Relaxed structures: Ti7Cu3Al4

The amount of Sn in Ti7Cu3Al4 was varied, by putting it in place of one Al atom (site 2 of 4) in cells of 28 and 14 atoms. In each cell the atoms and the lattice relaxed.

Ti7Cu3Al4 (P4mm), relaxed in r2SCAN:
{"group": "P4mm", "cell": {"a": 2.801, "c": 27.063}, "sites": [["Al", "1a", 0, 0, 0.1463], ["Al", "1a", 0, 0, 0.5622], ["Al", "1a", 0, 0, 0.7132], ["Al", "1a", 0, 0, 0.8643], ["Cu", "1a", 0, 0, 0.0051], ["Cu", "1a", 0, 0, 0.2876], ["Cu", "1a", 0, 0, 0.4213], ["Ti", "1b", 0.5, 0.5, 0.0724], ["Ti", "1b", 0.5, 0.5, 0.2202], ["Ti", "1b", 0.5, 0.5, 0.3544], ["Ti", "1b", 0.5, 0.5, 0.4886], ["Ti", "1b", 0.5, 0.5, 0.637], ["Ti", "1b", 0.5, 0.5, 0.7893], ["Ti", "1b", 0.5, 0.5, 0.9382]]}

Ti7Cu3Al4 (P4mm), relaxed in PBEsol:
{"group": "P4mm", "cell": {"a": 2.782, "c": 26.907}, "sites": [["Al", "1a", 0, 0, 0.1463], ["Al", "1a", 0, 0, 0.5621], ["Al", "1a", 0, 0, 0.7132], ["Al", "1a", 0, 0, 0.8644], ["Cu", "1a", 0, 0, 0.0052], ["Cu", "1a", 0, 0, 0.2875], ["Cu", "1a", 0, 0, 0.4214], ["Ti", "1b", 0.5, 0.5, 0.0722], ["Ti", "1b", 0.5, 0.5, 0.2203], ["Ti", "1b", 0.5, 0.5, 0.3543], ["Ti", "1b", 0.5, 0.5, 0.4884], ["Ti", "1b", 0.5, 0.5, 0.6369], ["Ti", "1b", 0.5, 0.5, 0.7894], ["Ti", "1b", 0.5, 0.5, 0.9383]]}

Ti7Cu3Al4 (P4mm), relaxed in HSE06:
{"group": "P4mm", "cell": {"a": 2.81, "c": 27.05}, "sites": [["Al", "1a", 0, 0, 0.1462], ["Al", "1a", 0, 0, 0.5624], ["Al", "1a", 0, 0, 0.7132], ["Al", "1a", 0, 0, 0.8643], ["Cu", "1a", 0, 0, 0.005], ["Cu", "1a", 0, 0, 0.2875], ["Cu", "1a", 0, 0, 0.4214], ["Ti", "1b", 0.5, 0.5, 0.073], ["Ti", "1b", 0.5, 0.5, 0.2194], ["Ti", "1b", 0.5, 0.5, 0.3541], ["Ti", "1b", 0.5, 0.5, 0.4894], ["Ti", "1b", 0.5, 0.5, 0.6368], ["Ti", "1b", 0.5, 0.5, 0.7896], ["Ti", "1b", 0.5, 0.5, 0.9376]]}

Sn substituting for Al (site 2 of 4) in Ti7Cu3Al4 (P4mm), 12.5% Sn, relaxed in r2SCAN:
28
Lattice="-2.8244 2.8244 0 -2.8244 -2.8244 0 2.8244 0 26.9885" pbc="T T T"
Cu -2.824 0 0.15
Cu 0 0 0.152
Ti -1.412 -1.412 1.942
Ti -1.412 1.412 1.942
Al -2.824 0 3.926
Al 0 0 3.926
Ti -1.412 -1.412 5.905
Ti -1.412 1.412 5.905
Cu -2.824 0 7.711
Cu 0 0 7.711
Ti -1.412 -1.412 9.49
Ti -1.412 1.412 9.49
Cu -2.824 0 11.266
Cu 0 0 11.287
Ti -1.412 -1.412 13.061
Ti -1.412 1.412 13.061
Al -2.824 0 15.174
Sn 0 0 15.191
Ti -1.412 -1.412 17.339
Ti -1.412 1.412 17.339
Al -2.824 0 19.342
Al 0 0 19.345
Ti -1.412 -1.412 21.367
Ti -1.412 1.412 21.367
Al -2.824 0 23.377
Al 0 0 23.378
Ti -1.412 -1.412 25.353
Ti -1.412 1.412 25.353

Sn substituting for Al (site 2 of 4) in Ti7Cu3Al4 (P4mm), 12.5% Sn, relaxed in PBEsol:
28
Lattice="-2.8037 2.8037 0 -2.8037 -2.8037 0 2.8037 0 26.8521" pbc="T T T"
Cu -2.804 0 0.147
Cu 0 0 0.149
Ti -1.402 -1.402 1.928
Ti -1.402 1.402 1.928
Al -2.804 0 3.906
Al 0 0 3.907
Ti -1.402 -1.402 5.88
Ti -1.402 1.402 5.88
Cu -2.804 0 7.67
Cu 0 0 7.67
Ti -1.402 -1.402 9.446
Ti -1.402 1.402 9.446
Cu -2.804 0 11.221
Cu 0 0 11.241
Ti -1.402 -1.402 12.997
Ti -1.402 1.402 12.997
Al -2.804 0 15.097
Sn 0 0 15.114
Ti -1.402 -1.402 17.248
Ti -1.402 1.402 17.248
Al -2.804 0 19.24
Al 0 0 19.244
Ti -1.402 -1.402 21.254
Ti -1.402 1.402 21.254
Al -2.804 0 23.256
Al 0 0 23.256
Ti -1.402 -1.402 25.226
Ti -1.402 1.402 25.226

Sn substituting for Al (site 2 of 4) in Ti7Cu3Al4 (P4mm), 25% Sn, relaxed in r2SCAN:
14
Lattice="2.8615 0 0 0 2.8615 0 0 0 26.7607" pbc="T T T"
Cu 0 0 0.166
Ti 1.431 1.431 1.929
Al 0 0 3.884
Ti 1.431 1.431 5.833
Cu 0 0 7.62
Ti 1.431 1.431 9.361
Cu 0 0 11.101
Ti 1.431 1.431 12.858
Sn 0 0 15.048
Ti 1.431 1.431 17.279
Al 0 0 19.247
Ti 1.431 1.431 21.234
Al 0 0 23.219
Ti 1.431 1.431 25.165

Sn substituting for Al (site 2 of 4) in Ti7Cu3Al4 (P4mm), 25% Sn, relaxed in PBEsol:
14
Lattice="2.8385 0 0 0 2.8385 0 0 0 26.6418" pbc="T T T"
Cu 0 0 0.161
Ti 1.419 1.419 1.918
Al 0 0 3.869
Ti 1.419 1.419 5.815
Cu 0 0 7.585
Ti 1.419 1.419 9.329
Cu 0 0 11.076
Ti 1.419 1.419 12.813
Sn 0 0 14.984
Ti 1.419 1.419 17.19
Al 0 0 19.148
Ti 1.419 1.419 21.127
Al 0 0 23.107
Ti 1.419 1.419 25.051

Sn substituting for Al (site 2 of 4) in Ti7Cu3Al4 (P4mm), 25% Sn, relaxed in HSE06:
14
Lattice="2.8682 0 0 0 2.8682 0 0 0 26.7208" pbc="T T T"
Cu 0 0 0.164
Ti 1.434 1.434 1.935
Al 0 0 3.878
Ti 1.434 1.434 5.805
Cu 0 0 7.609
Ti 1.434 1.434 9.348
Cu 0 0 11.071
Ti 1.434 1.434 12.879
Sn 0 0 15.034
Ti 1.434 1.434 17.247
Al 0 0 19.224
Ti 1.434 1.434 21.207
Al 0 0 23.181
Ti 1.434 1.434 25.102
